Li2CuGaF6 (C2/m)

This crystal was built from Ag2AuGaF6 (C2/m) by replacing Au by Cu, then replacing Ag by Li.

r2SCAN: meta-GGA DFT (our DFT code), gave the structure
HSE06: hybrid DFT (our DFT code), at the r2SCAN geometry
PBEsol: plane-wave DFT (Quantum ESPRESSO), relaxed for itself

Computing times, on virtual CPUs of a shared AMD EPYC server
Method | k-points | One run
r2SCAN (our DFT code) | 5×5×5 | 32 s on 1 CPU
PBEsol (Quantum ESPRESSO) | 5×5×5 | not given
r2SCAN+D4 (our DFT code) | 5×5×5 | 19 s on 1 CPU
TASK (VASP) | 5×5×5 | not given
HSE06 (our DFT code) | 3×3×3 | 30 s on 1 CPU
Hartree-Fock (our DFT code) | 3×3×3 | 54 s on 1 CPU
One run is the wall time to compute the 10-atom cell from scratch, at fixed geometry with those k-points, plus any analysis of its bands, orbitals and charges, which differs between methods.

An atom moved by 1.0 Å as the cell relaxed, so its bonds may not be those that it was built with. The cell's proportions changed by 28% as it relaxed. A machine-learned potential finds that this structure, once disturbed, distorts and gains at least 16 meV per atom.

{"space_group": "C2/m (No. 12)", "abc_angstrom": [6.279, 7.927, 5.274], "angles": [90, 119.7, 90], "sites": [["F", "4i", 0.6644, 0, 0.271], ["F", "8j", 0.2967, 0.1665, 0.2419], ["Ga", "2d", 0, 0.5, 0.5], ["Li", "4g", 0, 0.2882, 0], ["Cu", "2c", 0, 0, 0.5]]}

Li has 6 F at 1.92 to 2.24 Å; Ga has 6 F at 1.87 to 1.94 Å.

At 0 K, r2SCAN finds no imaginary vibration at the zone centre, though PBEsol finds it unstable against strain.

Property | r2SCAN | HSE06 | PBEsol
Band gap (eV) | 2.71 | 4.27 | 2.29
Formation energy (eV/atom) | −2.622 | n/a | −2.391
Volume per atom (Å³) | 11.40 | n/a | 11.53
Mean static permittivity | 15.3 | n/a | 14.7
Harmonic-mean electron mass (m_e) | 0.827 | n/a | 0.847
Mean electronic permittivity | 2.27 | n/a | 2.40

In r2SCAN the gap is indirect; the valence edge is mainly Cu d. Hartree-Fock typically makes a semiconductor's gap 5.9 eV too wide. Hartree-Fock in our DFT code disagrees on the band gap, giving 14.00 eV.